Relaxed structures: In3AlP4

In In3AlP4, every P atom was replaced by N, As or Sb. Each began in the structure of In3AlP4, and the atoms and the lattice relaxed within its symmetry.

In3AlP4 (Amm2), relaxed in r2SCAN (our DFT code):
{"group": "Amm2", "cell": {"a": 4.098, "b": 8.199, "c": 11.594}, "sites": [["Al", "2b", 0.5, 0, 0.9999], ["In", "2b", 0.5, 0, 0.5008], ["In", "4d", 0, 0.2489, 0.7499], ["P", "2a", 0, 0, 0.3751], ["P", "2a", 0, 0, 0.8858], ["P", "4e", 0.5, 0.2387, 0.1193]]}

In3AlP4 (Amm2), relaxed in LDA (VASP):
{"group": "Amm2", "cell": {"a": 4.056, "b": 8.108, "c": 11.454}, "sites": [["Al", "2b", 0.5, 0, 0.9996], ["In", "2b", 0.5, 0, 0.501], ["In", "4d", 0, 0.2488, 0.7499], ["P", "2a", 0, 0, 0.3751], ["P", "2a", 0, 0, 0.8852], ["P", "4e", 0.5, 0.2392, 0.1197]]}

In3AlN4 (Amm2), relaxed in r2SCAN (our DFT code):
{"group": "Amm2", "cell": {"a": 3.412, "b": 6.858, "c": 9.704}, "sites": [["Al", "2b", 0.5, 0, 0.0013], ["In", "2b", 0.5, 0, 0.5017], ["In", "4d", 0, 0.2492, 0.7497], ["N", "2a", 0, 0, 0.3749], ["N", "2a", 0, 0, 0.8941], ["N", "4e", 0.5, 0.2289, 0.1143]]}

In3AlN4 (Amm2), relaxed in PBEsol (our DFT code):
{"group": "Amm2", "cell": {"a": 3.409, "b": 6.848, "c": 9.682}, "sites": [["Al", "2b", 0.5, 0, 0.0009], ["In", "2b", 0.5, 0, 0.5017], ["In", "4d", 0, 0.249, 0.7497], ["N", "2a", 0, 0, 0.3749], ["N", "2a", 0, 0, 0.8938], ["N", "4e", 0.5, 0.2295, 0.1146]]}

In3AlAs4 (Amm2), held on the lattice of In3AlP4, relaxed in r2SCAN (our DFT code):
{"group": "Amm2", "cell": {"a": 4.098, "b": 8.199, "c": 11.594}, "sites": [["Al", "2b", 0.5, 0, 0.999], ["As", "2a", 0, 0, 0.3748], ["As", "2a", 0, 0, 0.8861], ["As", "4e", 0.5, 0.2381, 0.1194], ["In", "2b", 0.5, 0, 0.5017], ["In", "4d", 0, 0.2474, 0.7499]]}

In3AlAs4 (Amm2), held on the lattice of In3AlP4, relaxed in PBEsol (our DFT code):
{"group": "Amm2", "cell": {"a": 4.084, "b": 8.166, "c": 11.539}, "sites": [["Al", "2b", 0.5, 0, 0.9985], ["As", "2a", 0, 0, 0.3749], ["As", "2a", 0, 0, 0.8858], ["As", "4e", 0.5, 0.238, 0.1195], ["In", "2b", 0.5, 0, 0.502], ["In", "4d", 0, 0.2474, 0.7499]]}
